Crystal record: Tl4Ga4Se2TeS5 (Pm)

Tl4Ga4Se2TeS5 was built from In2Ga2SeTe3 (Fmm2; itself made from InGaTe2 by substitution) by replacing In by Tl, then rearranging the Se and Te atoms into a pattern of space group Pma2, then replacing 83.3% of the Te by S in an ordered pattern.

How was it computed?
Structure relaxed by PBEsol in the program GPAW. Also run on that structure: the hybrid HSE06 (VASP).

Computing times, on virtual CPUs of a shared server
Method | k-points | One run
PBEsol (GPAW) | 4×3×4 | 3 min on 6 CPUs
HSE06 (VASP) | 2×2×2 | not given
One run is the wall time to compute the 16-atom cell from scratch, at fixed geometry with those k-points, plus any analysis of its bands, orbitals and charges, which differs between methods.

A machine-learned potential finds that this structure, once disturbed, distorts and gains at least 13 meV per atom. Spin-orbit coupling is left out of the properties listed below, though the crystal holds Te and Tl. The formation energy's elemental references include the S8 molecule.

Where are the atoms?
The crystal is monoclinic (Pm). Its primitive cell in fractional coordinates:
a, b, c = 6.303, 7.89, 7.877 Å; α, β, γ = 89.1°, 90°, 90°
Ga 0.2511 0.9997 0.9958
Ga 0.744 0.4994 0.5004
Ga 0.7356 0.9997 0.9958
Ga 0.2426 0.4994 0.5004
Se 0.4933 0.3299 0.6697
Se 0.9933 0.6645 0.6702
Te 0.9933 0.8147 0.1833
Tl 0.2457 0.486 0.0012
Tl 0.7406 0.0057 0.5061
Tl 0.7409 0.486 0.0012
Tl 0.246 0.0057 0.5061
S 0.4933 0.651 0.3441
S 0.9933 0.1531 0.8457
S 0.4933 0.156 0.1523
S 0.4933 0.8451 0.8388
S 0.9933 0.3429 0.3502

What is known of its stability?
At 0 K, the machine-learned potential PET-OMAD-S finds a vibration that is very soft or unstable.

What does the calculation predict?
Property | PBEsol | HSE06
Band gap (eV) | 0.31 | 0.99
Formation energy (eV/atom) | −0.538 | n/a
Volume per atom (Å³) | 24.48 | n/a
Harmonic-mean electron mass (m_e) | 0.311 | n/a

In PBEsol the gap is direct in this ordered cell; the valence edge is mainly S p and Tl s; the conduction edge is mainly Tl p. Local-orbital PBEsol in the program CP2K has no result, as it failed a test of convergence.